Crystal record: Hf2NbAg (P4/mmm)

The starting structure is a calculated one from the Alexandria database (agm001133682).

r2SCAN: meta-GGA DFT (our DFT code), gave the structure
HSE06: hybrid DFT (our DFT code), at the r2SCAN geometry
PBEsol: plane-wave DFT (our DFT code), relaxed for itself
SevenNet-l3i5: machine-learned potential, relaxed for itself

Computing times, on virtual CPUs of a shared AMD EPYC server
Method | k-points | One run
r2SCAN (our DFT code) | 11×11×5 | 32 s on 1 CPU
r2SCAN (VASP) | 11×11×5 | not given
PBEsol (our DFT code) | 11×11×5 | 24 s on 1 CPU
r2SCAN+D3(BJ)+SOC (our DFT code) | 11×11×5 | 56 s on 1 CPU
OFR2 (VASP) | 11×11×5 | not given
HISS (our DFT code) | 10×10×5 | 33 s on 6 CPUs
HSE06 (our DFT code) | 10×10×5 | 38 s on 6 CPUs
SevenNet-l3i5 | n/a | under 1 s on 1 CPU
PBEsol+DMFT (w2dynamics) | 10×10×6 | not given
One run is the wall time to compute the 4-atom cell from scratch, at fixed geometry with those k-points, plus any analysis of its bands, orbitals and charges, which differs between methods. DMFT's k-points and times are for primitive cells, which can have fewer atoms, and one run covers its bands and all the iterations of its loop.

The Fermi velocity is from interpolated bands, which at times puts it 10 to 20% too low. HSE06 tends to make a metal's bands too wide and its moments too large, so a GGA is often nearer to measurement. The density of states is a broadened average over interpolated bands, and can be 20% or more from the value at the Fermi level itself.

The crystal is tetragonal (P4/mmm). Its primitive cell in extended XYZ format, in Å:
4
Lattice="3.3822 0 0 0 3.3822 0 0 0 6.9012" pbc="T T T"
Nb 1.691 1.691 0
Ag 1.691 1.691 3.451
Hf 0 0 1.655
Hf 0 0 5.246

At 0 K, PBEsol finds no imaginary vibration at the zone centre.

Property | Method and value
Formation energy (eV/atom) | r2SCAN gives 0.009, PBEsol gives −0.029, SevenNet-l3i5 gives −0.068
Volume per atom (Å³) | r2SCAN gives 19.74, PBEsol gives 19.16, SevenNet-l3i5 gives 20.08
Bulk modulus (GPa) | PBEsol gives 128, SevenNet-l3i5 gives 121
Density of states at E_F (states/eV per atom) | r2SCAN gives 0.95, HSE06 gives 0.77, PBEsol gives 0.96
Shear modulus (GPa) | PBEsol gives 30, SevenNet-l3i5 gives 21
Highest phonon at Γ (cm⁻¹) | PBEsol gives 195, SevenNet-l3i5 gives 184
Mean Fermi velocity (10⁵ m/s) | r2SCAN gives 3.8, HSE06 gives 4.8, PBEsol gives 3.7

It has no band gap in r2SCAN, and the states at the Fermi level are mainly Hf d and Nb d. It has none in HISS or HSE06 either. Dynamical mean-field theory (PBEsol+DMFT in w2dynamics; U = 3 eV and J = 0.48 eV on Nb d) describes the paramagnet at 600 K. Such results depend on U and J. The paramagnet is a Fermi liquid. It has a mass enhancement of 1.1 and no large unscreened d moment.